Relaxed structures: ZrSSe

In ZrSSe, one Se atom in 9 was replaced by Cl or I. All runs used one cell of 27 atoms, in which the atoms and the lattice relaxed.

Cl substituting for Se in ZrSSe (P3m1), 1 in 9, relaxed in PBE+D3(BJ):
{"group": "R3m", "cell": {"a": 11.002, "c": 17.747}, "sites": [["Cl", "3a", 0, 0, 0.7476], ["S", "9b", 0.1097, 0.5548, 0.5824], ["S", "9b", 0.11, 0.22, 0.5827], ["S", "9b", 0.11, 0.22, 0.2486], ["Se", "3a", 0, 0, 0.0888], ["Se", "3a", 0, 0, 0.4241], ["Se", "18c", 0.0028, 0.3358, 0.4228], ["Zr", "9b", 0.2179, 0.4358, 0.3264], ["Zr", "9b", 0.2218, 0.4435, 0.9987], ["Zr", "9b", 0.2219, 0.1109, 0.9952]]}

I substituting for Se in ZrSSe (P3m1), 1 in 9, relaxed in PBE+D3(BJ):
{"group": "R3m", "cell": {"a": 11.054, "c": 17.937}, "sites": [["I", "3a", 0, 0, 0.7662], ["S", "9b", 0.1089, 0.2178, 0.2478], ["S", "9b", 0.11, 0.555, 0.5839], ["S", "9b", 0.1103, 0.2206, 0.5837], ["Se", "3a", 0, 0, 0.088], ["Se", "3a", 0, 0, 0.4221], ["Se", "18c", 0.0014, 0.3335, 0.4208], ["Zr", "9b", 0.2166, 0.4332, 0.3243], ["Zr", "9b", 0.2219, 0.111, 0.9959], ["Zr", "9b", 0.2221, 0.4443, 0.9974]]}
